Relaxed structures: YSc2S3

A uniaxial stress strained YSc2S3 along [11-20]. Positive strain is tensile. Indices refer to the conventional cell of the ordered crystal (P-3m1). On the cubic axes of the simpler crystal in which Sc and Y aren't told apart, [11-20] is of the type <110>. The atoms and the rest of the lattice relaxed, so that the only stress is the imposed one.

YSc2S3 (P-3m1), -1% uniaxial strain along [11-20], relaxed in r2SCAN (VASP):
{"group": "C2/m", "cell": {"a": 6.531, "b": 3.724, "c": 9.268, "beta": 90.31}, "sites": [["S", "2c", 0, 0, 0.5], ["S", "4i", 0.1668, 0.5, 0.819], ["Sc", "4i", 0.1665, 0.5, 0.3392], ["Y", "2a", 0, 0, 0]]}

YSc2S3 (P-3m1), -1% uniaxial strain along [11-20], relaxed in PBEsol (VASP):
{"group": "C2/m", "cell": {"a": 6.449, "b": 3.677, "c": 9.161, "beta": 90.34}, "sites": [["S", "2c", 0, 0, 0.5], ["S", "4i", 0.1668, 0.5, 0.8182], ["Sc", "4i", 0.1665, 0.5, 0.3395], ["Y", "2a", 0, 0, 0]]}

YSc2S3 (P-3m1), -2% uniaxial strain along [11-20], relaxed in r2SCAN (VASP):
{"group": "C2/m", "cell": {"a": 6.545, "b": 3.687, "c": 9.312, "beta": 90.61}, "sites": [["S", "2c", 0, 0, 0.5], ["S", "4i", 0.1669, 0.5, 0.8189], ["Sc", "4i", 0.1663, 0.5, 0.3391], ["Y", "2a", 0, 0, 0]]}

YSc2S3 (P-3m1), -2% uniaxial strain along [11-20], relaxed in PBEsol (VASP):
{"group": "C2/m", "cell": {"a": 6.464, "b": 3.64, "c": 9.205, "beta": 90.67}, "sites": [["S", "2c", 0, 0, 0.5], ["S", "4i", 0.1668, 0.5, 0.8182], ["Sc", "4i", 0.1663, 0.5, 0.3395], ["Y", "2a", 0, 0, 0]]}

YSc2S3 (P-3m1), -3% uniaxial strain along [11-20], relaxed in r2SCAN (VASP):
{"group": "C2/m", "cell": {"a": 6.56, "b": 3.649, "c": 9.354, "beta": 90.93}, "sites": [["S", "2c", 0, 0, 0.5], ["S", "4i", 0.167, 0.5, 0.8188], ["Sc", "4i", 0.1662, 0.5, 0.339], ["Y", "2a", 0, 0, 0]]}

YSc2S3 (P-3m1), -3% uniaxial strain along [11-20], relaxed in PBEsol (VASP):
{"group": "C2/m", "cell": {"a": 6.48, "b": 3.603, "c": 9.248, "beta": 91.02}, "sites": [["S", "2c", 0, 0, 0.5], ["S", "4i", 0.1669, 0.5, 0.8182], ["Sc", "4i", 0.1662, 0.5, 0.3394], ["Y", "2a", 0, 0, 0]]}

YSc2S3 (P-3m1), -3% uniaxial strain along [11-20], other dimensions held, relaxed in r2SCAN (VASP):
{"group": "C2/m", "cell": {"a": 6.516, "b": 3.649, "c": 9.23, "beta": 90.0}, "sites": [["S", "2c", 0, 0, 0.5], ["S", "4i", 0.1672, 0.5, 0.1813], ["Sc", "4i", 0.166, 0.5, 0.6607], ["Y", "2a", 0, 0, 0]]}

YSc2S3 (P-3m1), -3% uniaxial strain along [11-20], other dimensions held, relaxed in PBEsol (VASP):
{"group": "C2/m", "cell": {"a": 6.433, "b": 3.603, "c": 9.121, "beta": 90.0}, "sites": [["S", "2c", 0, 0, 0.5], ["S", "4i", 0.1671, 0.5, 0.182], ["Sc", "4i", 0.166, 0.5, 0.6604], ["Y", "2a", 0, 0, 0]]}
